Relaxed structures from a DFT study of Ca on Ga's site in GaAs (F-43m)

They can include metastable forms, forms that only their symmetry keeps from distorting, and reference structures, such as a clean host or a free molecule. Many lattices were held, and may come from another functional.

A supercell with the defect (32 As, 1 Ca and 31 Ga atoms, charge -1), relaxed in r2SCAN:
64
Lattice="0 11.3437 0 -11.3437 0 0 0 0 11.3437" pbc="T T T"
Ga -8.47 2.861 0.032
Ga -5.671 5.663 0.001
Ga 0.001 5.659 0.002
Ga -2.87 8.46 0.031
Ca -11.342 11.337 0.002
Ga -5.671 11.332 0.002
As -4.245 1.404 1.418
As -1.416 4.234 1.418
As -7.058 4.272 1.424
As -9.926 7.084 1.418
As -4.281 7.051 1.424
As -7.096 9.915 1.418
As -9.773 1.557 1.571
As -1.564 9.765 1.567
Ga -5.666 2.821 2.833
Ga -8.51 5.664 2.834
Ga -2.831 5.657 2.833
Ga -5.675 8.5 2.834
Ga -8.47 0.018 2.875
Ga -11.312 2.861 2.875
Ga -0.028 8.46 2.873
Ga -2.87 11.301 2.873
As -1.415 1.404 4.248
As -9.926 9.915 4.248
As -7.06 1.412 4.284
As -4.251 4.241 4.254
As -9.921 4.272 4.286
As -7.09 7.08 4.254
As -1.422 7.05 4.284
As -4.282 9.911 4.285
Ga -8.511 2.821 5.678
Ga -2.831 2.821 5.669
Ga -5.671 5.661 5.674
Ga 0.001 5.663 5.673
Ga -8.51 8.501 5.67
Ga -2.832 8.501 5.677
Ga -5.671 11.334 5.673
Ga 0.001 11.332 5.673
As -9.926 1.404 7.099
As -4.282 1.412 7.062
As -7.091 4.241 7.093
As -1.421 4.273 7.061
As -9.92 7.05 7.063
As -4.251 7.08 7.093
As -7.06 9.911 7.062
As -1.415 9.915 7.099
Ga -2.872 0.018 8.472
Ga -5.675 2.821 8.513
Ga -0.03 2.861 8.472
Ga -8.511 5.656 8.513
Ga -2.832 5.664 8.513
Ga -11.313 8.46 8.474
Ga -5.667 8.501 8.513
Ga -8.471 11.301 8.474
As -1.568 1.556 9.776
As -9.777 9.765 9.78
As -7.096 1.405 9.929
As -9.926 4.234 9.929
As -4.283 4.273 9.923
As -7.061 7.051 9.923
As -1.415 7.085 9.929
As -4.245 9.915 9.929
Ga -2.872 2.861 11.314
Ga -8.472 8.46 11.316

A supercell with the defect (108 As, 1 Ca and 107 Ga atoms, charge -1), relaxed in r2SCAN:
216
Lattice="0 17.0155 0 -17.0155 0 0 0 0 17.0155" pbc="T T T"
Ga -11.35 -0.001 0
Ga -5.664 0.001 -0.001
Ga -8.508 2.837 0
Ga -14.135 2.88 0.034
Ga -11.315 5.7 0.001
Ga -5.7 5.7 -0.001
Ga 0 5.665 0
Ga -14.178 8.508 0
Ga -8.507 8.508 0
Ga -2.837 8.508 0
Ga -11.315 11.316 -0.001
Ga -5.699 11.316 0.001
Ga 0.001 11.352 -0.001
Ga -2.88 14.136 0.033
Ga -8.507 14.179 0
As -9.927 1.418 1.419
As -4.245 1.417 1.417
As -1.417 4.245 1.417
As -12.714 4.301 1.421
As -7.092 4.256 1.42
As -15.598 7.089 1.419
As -9.911 7.104 1.425
As -4.256 7.091 1.42
As -12.759 9.924 1.42
As -7.104 9.912 1.424
As -1.418 9.927 1.418
As -4.3 12.715 1.421
As -15.598 12.77 1.417
As -9.924 12.759 1.42
As -12.771 15.598 1.417
As -7.089 15.598 1.418
As -15.439 1.576 1.579
As -1.575 15.44 1.575
Ga -8.507 0 2.837
Ga -11.339 2.84 2.84
Ga -5.667 2.83 2.83
Ga -14.175 5.676 2.84
Ga -8.505 5.672 2.839
Ga -2.83 5.667 2.83
Ga -11.343 8.51 2.839
Ga -5.672 8.506 2.839
Ga 0 8.508 2.837
Ga -14.185 11.349 2.83
Ga -8.509 11.344 2.839
Ga -2.84 11.34 2.84
Ga -11.349 14.186 2.83
Ga -5.676 14.176 2.84
Ga -14.134 0.033 2.881
Ga -16.982 2.881 2.881
Ga -0.033 14.136 2.88
Ga -2.88 16.982 2.88
As -1.417 1.417 4.245
As -15.598 15.598 4.245
As -12.714 1.421 4.302
As -7.092 1.42 4.257
As -15.595 4.301 4.302
As -9.922 4.258 4.259
As -4.252 4.252 4.252
As -12.757 7.094 4.259
As -7.089 7.089 4.257
As -1.42 7.091 4.256
As -15.595 9.924 4.257
As -9.926 9.927 4.257
As -4.258 9.922 4.258
As -1.421 12.715 4.3
As -12.764 12.763 4.252
As -7.094 12.757 4.258
As -9.924 15.595 4.256
As -4.3 15.595 4.3
Ga -11.315 0.001 5.7
Ga -5.699 -0.001 5.699
Ga 0.001 0.001 5.664
Ga -14.175 2.84 5.677
Ga -8.505 2.839 5.672
Ga -2.83 2.83 5.667
Ga -11.342 5.673 5.673
Ga -5.669 5.669 5.669
Ga 0.001 5.7 5.7
Ga -14.176 8.51 5.672
Ga -8.507 8.508 5.672
Ga -2.839 8.506 5.672
Ga -11.346 11.346 5.669
Ga -5.673 11.343 5.673
Ga -0.001 11.316 5.699
Ga -14.185 14.186 5.667
Ga -8.509 14.177 5.672
Ga -2.84 14.176 5.676
As -15.598 1.418 7.09
As -9.912 1.425 7.105
As -4.257 1.42 7.092
As -12.757 4.258 7.095
As -7.089 4.257 7.089
As -1.42 4.256 7.092
As -15.591 7.104 7.105
As -9.925 7.091 7.091
As -4.257 7.089 7.089
As -12.758 9.926 7.089
As -7.091 9.925 7.091
As -1.424 9.912 7.104
As -15.595 12.759 7.092
As -9.926 12.758 7.089
As -4.258 12.757 7.094
As -12.759 15.595 7.092
As -7.104 15.591 7.104
As -1.418 15.598 7.089
Ga -14.178 0 8.508
Ga -8.507 0 8.507
Ga -2.837 0 8.507
Ga -11.344 2.839 8.511
Ga -5.672 2.839 8.505
Ga 0 2.837 8.508
Ga -14.176 5.671 8.511
Ga -8.508 5.672 8.508
Ga -2.839 5.672 8.505
Ga -11.343 8.507 8.508
Ga -5.672 8.508 8.507
Ga 0 8.508 8.507
Ga -14.176 11.343 8.505
Ga -8.507 11.343 8.507
Ga -2.839 11.344 8.509
Ga -11.343 14.176 8.505
Ga -5.672 14.177 8.509
Ga 0 14.179 8.507
As -12.76 1.42 9.925
As -7.105 1.425 9.912
As -1.419 1.418 9.927
As -15.596 4.256 9.925
As -9.927 4.257 9.927
As -4.259 4.258 9.922
As -12.759 7.088 9.927
As -7.091 7.091 9.925
As -1.425 7.104 9.911
As -15.591 9.911 9.912
As -9.925 9.924 9.925
As -4.257 9.927 9.926
As -12.757 12.757 9.922
As -7.089 12.758 9.926
As -1.42 12.759 9.924
As -15.598 15.597 9.927
As -9.911 15.591 9.911
As -4.256 15.595 9.924
Ga -11.315 -0.001 11.316
Ga -5.7 0.001 11.315
Ga -14.186 2.829 11.35
Ga -8.511 2.839 11.344
Ga -2.84 2.84 11.339
Ga -11.347 5.668 11.347
Ga -5.673 5.673 11.342
Ga -0.001 5.7 11.316
Ga -14.176 8.505 11.344
Ga -8.508 8.507 11.343
Ga -2.839 8.51 11.343
Ga -11.342 11.342 11.342
Ga -5.669 11.346 11.346
Ga 0.001 11.316 11.315
Ga -14.175 14.175 11.339
Ga -8.505 14.176 11.343
Ga -2.83 14.186 11.349
Ga 0 -0.001 11.35
As -4.302 1.421 12.714
As -1.421 4.301 12.714
As -15.595 12.713 12.714
As -12.714 15.595 12.714
As -15.6 1.415 12.771
As -9.925 1.42 12.76
As -12.765 4.251 12.765
As -7.095 4.258 12.757
As -15.596 7.091 12.76
As -9.927 7.088 12.759
As -4.259 7.094 12.757
As -12.757 9.921 12.757
As -7.089 9.926 12.758
As -1.42 9.924 12.759
As -9.922 12.757 12.757
As -4.252 12.763 12.764
As -7.092 15.595 12.759
As -1.417 15.598 12.771
Ga -2.881 0.033 14.134
Ga -0.034 2.88 14.135
Ga -16.982 14.134 14.134
Ga -14.135 16.981 14.135
Ga -8.508 0 14.178
Ga -11.35 2.829 14.186
Ga -5.677 2.84 14.175
Ga -14.186 5.665 14.186
Ga -8.511 5.671 14.176
Ga -2.84 5.676 14.175
Ga -11.344 8.505 14.176
Ga -5.672 8.51 14.176
Ga 0 8.508 14.178
Ga -14.175 11.338 14.175
Ga -8.505 11.343 14.176
Ga -2.83 11.349 14.185
Ga -11.339 14.175 14.175
Ga -5.667 14.186 14.185
As -1.579 1.576 15.44
As -15.44 15.436 15.44
As -12.771 1.415 15.6
As -7.09 1.418 15.598
As -15.6 4.244 15.6
As -9.925 4.256 15.596
As -4.302 4.301 15.595
As -12.76 7.091 15.596
As -7.105 7.104 15.591
As -1.419 7.089 15.598
As -15.598 9.926 15.598
As -9.912 9.911 15.591
As -4.257 9.924 15.595
As -12.714 12.713 15.595
As -7.092 12.759 15.595
As -1.417 12.77 15.598
As -9.927 15.597 15.598
As -4.245 15.598 15.598
Ca -17.012 0.004 17.012
Ga -2.881 2.881 16.982
Ga -14.134 14.134 16.982

A supercell with the defect (32 As, 1 Ca and 31 Ga atoms, charge -1), relaxed in HSE06 with r2SCAN's correction to the forces for the k-mesh:
64
Lattice="0 11.3332 0 -11.3332 0 0 0 0 11.3332" pbc="T T T"
Ca -0.003 0.001 0.004
Ga -8.462 2.869 0.029
Ga -5.668 5.668 0
Ga 0 5.664 0.001
Ga -2.87 8.462 0.028
Ga -5.667 11.332 0.001
As -4.242 1.414 1.415
As -1.415 4.241 1.415
As -7.053 4.279 1.421
As -9.917 7.088 1.415
As -4.278 7.055 1.421
As -7.09 9.917 1.415
As -9.763 1.568 1.568
As -1.568 9.763 1.569
Ga -5.662 2.829 2.83
Ga -8.503 5.669 2.831
Ga -2.83 5.662 2.83
Ga -5.67 8.503 2.83
Ga -8.463 0.027 2.871
Ga -11.304 2.869 2.871
Ga -0.028 8.461 2.87
Ga -2.87 11.303 2.871
As -1.415 1.415 4.242
As -4.248 4.248 4.248
As -7.084 7.085 4.248
As -9.917 9.917 4.242
As -7.054 1.422 4.278
As -9.912 4.279 4.279
As -1.421 7.055 4.278
As -4.279 9.913 4.279
Ga -5.668 0.001 5.667
Ga -8.504 2.829 5.671
Ga -2.83 2.829 5.662
Ga -5.667 5.666 5.667
Ga 0 5.667 5.667
Ga -8.503 8.503 5.663
Ga -2.83 8.503 5.67
Ga 0 11.332 5.667
As -9.917 1.415 7.09
As -4.278 1.422 7.054
As -7.085 4.248 7.085
As -1.421 4.279 7.053
As -9.911 7.055 7.055
As -4.248 7.085 7.084
As -7.054 9.912 7.054
As -1.415 9.917 7.091
Ga -2.871 0.028 8.463
Ga -5.671 2.83 8.504
Ga -0.029 2.869 8.462
Ga -8.504 5.662 8.504
Ga -2.831 5.669 8.503
Ga -11.305 8.462 8.465
Ga -5.663 8.503 8.503
Ga -8.464 11.303 8.464
As -1.567 1.568 9.763
As -9.767 9.767 9.767
As -7.09 1.415 9.917
As -9.917 4.241 9.917
As -4.279 4.28 9.912
As -7.055 7.056 9.911
As -1.415 7.089 9.918
As -4.242 9.917 9.917
Ga -2.871 2.869 11.304
Ga -8.465 8.463 11.305

A supercell with the defect (32 As, 1 Ca and 31 Ga atoms, charge -1), relaxed in PBEsol with r2SCAN's correction to the forces for the k-mesh:
64
Lattice="0 11.3667 0 -11.3667 0 0 0 0 11.3667" pbc="T T T"
Ga -5.684 0 0
Ca 0 0 0
Ga -8.489 2.877 0.029
Ga -5.684 5.683 0
Ga 0 5.683 0
Ga -2.878 8.489 0.029
As -4.254 1.42 1.419
As -7.076 4.291 1.425
As -1.419 4.254 1.419
As -9.947 7.113 1.419
As -4.29 7.076 1.425
As -7.112 9.948 1.419
As -9.803 1.564 1.563
As -1.563 9.804 1.563
Ga -5.68 2.837 2.838
Ga -8.53 5.687 2.838
Ga -2.838 5.679 2.838
Ga -5.688 8.529 2.838
Ga -8.489 0.028 2.878
Ga -11.339 2.877 2.878
Ga -0.029 8.489 2.878
Ga -2.878 11.338 2.878
As -7.076 1.426 4.29
As -1.419 1.42 4.254
As -9.941 4.291 4.29
As -4.26 4.261 4.26
As -7.106 7.106 4.26
As -1.425 7.076 4.29
As -9.947 9.948 4.254
As -4.29 9.941 4.29
Ga -5.684 0 5.684
Ga 0 0 5.684
Ga -8.53 2.837 5.688
Ga -2.838 2.837 5.68
Ga -5.684 5.683 5.684
Ga 0 5.683 5.684
Ga -8.53 8.529 5.68
Ga -2.838 8.529 5.688
As -9.947 1.42 7.112
As -4.29 1.426 7.076
As -7.106 4.261 7.106
As -1.425 4.291 7.076
As -9.941 7.076 7.076
As -4.26 7.106 7.106
As -7.076 9.941 7.076
As -1.419 9.948 7.112
Ga -2.878 0.028 8.489
Ga -5.688 2.837 8.53
Ga -0.029 2.877 8.489
Ga -8.53 5.679 8.53
Ga -2.838 5.687 8.53
Ga -11.339 8.489 8.489
Ga -5.68 8.529 8.53
Ga -8.489 11.338 8.489
As -1.563 1.564 9.803
As -9.803 9.804 9.803
As -7.112 1.42 9.947
As -9.947 4.254 9.947
As -4.29 4.291 9.941
As -7.076 7.076 9.941
As -1.419 7.113 9.947
As -4.254 9.948 9.947
Ga -2.878 2.877 11.339
Ga -8.489 8.489 11.339
